RbNa2Sc3S6 (Cm)

This crystal was modelled from KScSe2 (R3m) by replacing 66.7% of the K by Na in an ordered pattern, then replacing K by Rb, then replacing Se by S.

Our DFT code relaxed the cell in HSE06, with our DFT code's soft PAW datasets, plane waves to 420 eV, Gaussian smearing of 0.02 eV, and energies, forces and stresses corrected to twice the k-points along each axis by r2SCAN's change. A copy was also relaxed with r2SCAN (our DFT code) and the machine-learned potential PET-OMAD-S.

Computing times, on virtual CPUs of a shared AMD EPYC server
Method | k-points | One run
HSE06 (our DFT code) | 3×3×2 | 88 s on 1 CPU
r2SCAN (our DFT code) | 5×5×4 | 84 s on 1 CPU
LAK (VASP) | 5×5×4 | not given
rMS-RPBEl (VASP) | 5×5×4 | not given
HSE12 (our DFT code) | 3×3×2 | 88 s on 1 CPU
PET-OMAD-S | n/a | under 1 s on 1 CPU
One run is the wall time to compute the 12-atom cell from scratch, at fixed geometry with those k-points, plus any analysis of its bands, orbitals and charges, which differs between methods. Semilocal runs correct the energies, forces and stresses of HSE06 (our DFT code) and HSE12 (our DFT code) for a coarse k-mesh, and a single run's time leaves them out.

The formation energy's elemental references include the S8 molecule. The HSE06 k-mesh is coarse, which can put its gap about 0.05 eV off.

data_RbNa2Sc3S6
_symmetry_space_group_name_H-M 'Cm'
_symmetry_Int_Tables_number 8
_cell_length_a 6.554
_cell_length_b 11.346
_cell_length_c 7.457
_cell_angle_alpha 90
_cell_angle_beta 107
_cell_angle_gamma 90
loop_
_atom_site_label
_atom_site_fract_x
_atom_site_fract_y
_atom_site_fract_z
Na1 0.1638 0.1669 0.9953
Rb1 0.6654 0 0.001
Sc1 0.3359 0.1667 0.5062
Sc2 0.8357 0 0.5073
S1 0.2414 0.3298 0.7058
S2 0.2242 0 0.7061
S3 0.4403 0.3294 0.3071
S4 0.4295 0 0.3098

Property | HSE06 | r2SCAN | PET-OMAD-S
Band gap (eV) | 2.88 | 2.18 | n/a
Formation energy (eV/atom) | −1.894 | −1.976 | −1.739
Volume per atom (Å³) | 22.10 | 22.13 | 21.49
Bulk modulus (GPa) | n/a | n/a | 51
Shear modulus (GPa) | n/a | n/a | 26
Debye temperature from elasticity (K) | n/a | n/a | 356

In HSE06 the gap is indirect.

At 0 K, HSE06 finds no imaginary vibration at the zone centre.